Relaxed structures: W2S3Se

Sheets with different numbers of (100) layers were taken from layered W2S3Se, stacked as in the bulk. Indices refer to the conventional cell of the ordered crystal (Cm). On the hexagonal axes of the simpler crystal in which S and Se aren't told apart, (100) is of the type {0001}. Each sheet stands free in vacuum, and its atoms and in-plane lattice relaxed.

W2S3Se (Cm), relaxed in optB88-vdW (CP2K):
{"group": "Cm", "cell": {"a": 12.817, "b": 3.229, "c": 5.588, "beta": 98.14}, "sites": [["S", "2a", 0.1214, 0, 0.7058], ["S", "2a", 0.3744, 0.5, 0.6263], ["S", "2a", 0.3776, 0, 0.1264], ["Se", "2a", 0.1356, 0.5, 0.2111], ["W", "2a", 0.4983, 0, 0.5025], ["W", "2a", 0.4988, 0.5, 0.9965]]}

A sheet of W2S3Se (Cm), 1 layer, relaxed in optB88-vdW (CP2K):
6
Lattice="3.2237 0 0 0 5.578 0 0 0 16.3115" pbc="T T F"
S 0 1.861 6.499
S 1.612 4.647 6.535
W 0 0.015 8.077
W 1.612 2.773 8.075
S 0 1.86 9.633
Se 1.612 4.647 9.819

A sheet of W2S3Se (Cm), 2 layers, relaxed in optB88-vdW (CP2K):
12
Lattice="3.2263 0 0 0 5.5828 0 0 0 22.5972" pbc="T T F"
S 0 1.865 6.467
S 1.613 4.652 6.5
W 0 0.018 8.041
W 1.613 2.776 8.042
S 0 1.862 9.602
Se 1.613 4.654 9.779
S 1.613 2.77 12.819
S 0 5.568 12.859
W 1.613 0.928 14.399
W 0 3.688 14.391
S 1.613 2.776 15.951
Se 0 5.562 16.139

A sheet of W2S3Se (Cm), 3 layers, relaxed in rev-vdW-DF2 (Quantum ESPRESSO):
18
Lattice="3.2039 0 0 0 5.5436 0 0 0 28.8829" pbc="T T F"
S 0 1.851 6.463
S 1.602 4.618 6.492
W 0 0.015 8.038
W 1.602 2.758 8.039
S 0 1.848 9.604
Se 1.602 4.62 9.769
S 1.602 2.754 12.786
S 0 5.53 12.819
W 1.602 0.922 14.367
W 0 3.665 14.362
S 1.602 2.757 15.929
Se 0 5.526 16.096
S 1.602 0.893 19.142
S 0 3.659 19.108
W 0 1.827 20.69
W 1.602 4.572 20.683
S 0 3.664 22.247
Se 1.602 0.887 22.421

A sheet of W2S3Se (Cm), 3 layers, relaxed in optB88-vdW (CP2K):
18
Lattice="3.2273 0 0 0 5.5846 0 0 0 28.8829" pbc="T T F"
S 0 1.867 6.44
S 1.614 4.655 6.475
W 0 0.02 8.015
W 1.614 2.778 8.016
S 0 1.864 9.575
Se 1.614 4.656 9.752
S 1.614 2.774 12.784
S 0 5.571 12.824
W 1.614 0.932 14.363
W 0 3.689 14.357
S 1.614 2.777 15.919
Se 0 5.566 16.099
S 0 3.684 19.132
S 1.614 0.898 19.173
W 0 1.841 20.712
W 1.614 4.602 20.704
S 0 3.689 22.264
Se 1.614 0.892 22.452
